Relaxed structures: Ti4AlN3

The amount of As in Ti4AlN3 was varied, by putting it in place of one N atom (site 1 of 2) in cells of 64 and 16 atoms. In each cell the atoms and the lattice relaxed.

Ti4AlN3 (P63/mmc), relaxed in PBE (Quantum ESPRESSO):
{"group": "P6_3/mmc", "cell": {"a": 2.995, "c": 23.45}, "sites": [["Al", "2c", "1/3", "2/3", 0.25], ["N", "2a", 0, 0, 0], ["N", "4f", "1/3", "2/3", 0.6056], ["Ti", "4e", 0, 0, 0.1542], ["Ti", "4f", "1/3", "2/3", 0.0538]]}

As substituting for N (site 1 of 2) in Ti4AlN3 (P63/mmc), 4.17% As, relaxed in PBE (Quantum ESPRESSO):
{"group": "P3m1", "cell": {"a": 6.048, "c": 23.535}, "sites": [["Al", "1a", 0, 0, 0.7487], ["Al", "1b", "1/3", "2/3", 0.2571], ["Al", "3d", 0.34, 0.17, 0.2527], ["Al", "3d", 0.5002, 0.0005, 0.7487], ["As", "1a", 0, 0, 0.1102], ["N", "1a", 0, 0, 0.3968], ["N", "1b", "1/3", "2/3", 0.6058], ["N", "1b", "1/3", "2/3", 0.8911], ["N", "1c", "2/3", "1/3", 0.5013], ["N", "1c", "2/3", "1/3", 0.9945], ["N", "3d", 0.0004, 0.5002, 0.3967], ["N", "3d", 0.1666, 0.3332, 0.5013], ["N", "3d", 0.1683, 0.3365, 0.9968], ["N", "3d", 0.3326, 0.1663, 0.8917], ["N", "3d", 0.3333, 0.1666, 0.6058], ["N", "3d", 0.5008, 0.0017, 0.1044], ["Ti", "1a", 0, 0, 0.5546], ["Ti", "1a", 0, 0, 0.9431], ["Ti", "1b", "1/3", "2/3", 0.0534], ["Ti", "1b", "1/3", "2/3", 0.4479], ["Ti", "1c", "2/3", "1/3", 0.1528], ["Ti", "1c", "2/3", "1/3", 0.3492], ["Ti", "1c", "2/3", "1/3", 0.6539], ["Ti", "1c", "2/3", "1/3", 0.8439], ["Ti", "3d", 0.003, 0.5015, 0.9433], ["Ti", "3d", 0.1662, 0.3325, 0.3487], ["Ti", "3d", 0.1663, 0.3325, 0.8437], ["Ti", "3d", 0.1666, 0.3333, 0.6539], ["Ti", "3d", 0.1859, 0.3718, 0.1604], ["Ti", "3d", 0.3332, 0.1666, 0.448], ["Ti", "3d", 0.3517, 0.1759, 0.0477], ["Ti", "3d", 0.5, 0, 0.5546]]}

As substituting for N (site 1 of 2) in Ti4AlN3 (P63/mmc), 16.7% As, relaxed in PBE (Quantum ESPRESSO):
16
Lattice="3.0149 0 0 -1.5074 2.611 0 0 0 24.9873" pbc="T T T"
Ti 0 1.741 0.508
As 1.507 0.87 2.593
Ti 0 0 4.666
Al 0 1.741 6.864
Ti 0 0 9.117
N 1.507 0.87 10.244
Ti 0 1.741 11.456
N 0 0 12.71
Ti 1.507 0.87 13.963
N 0 1.741 15.174
Ti 0 0 16.307
Al 1.507 0.87 18.548
Ti 0 0 20.789
N 0 1.741 21.899
Ti 1.507 0.87 23.153
N 0 0 24.402
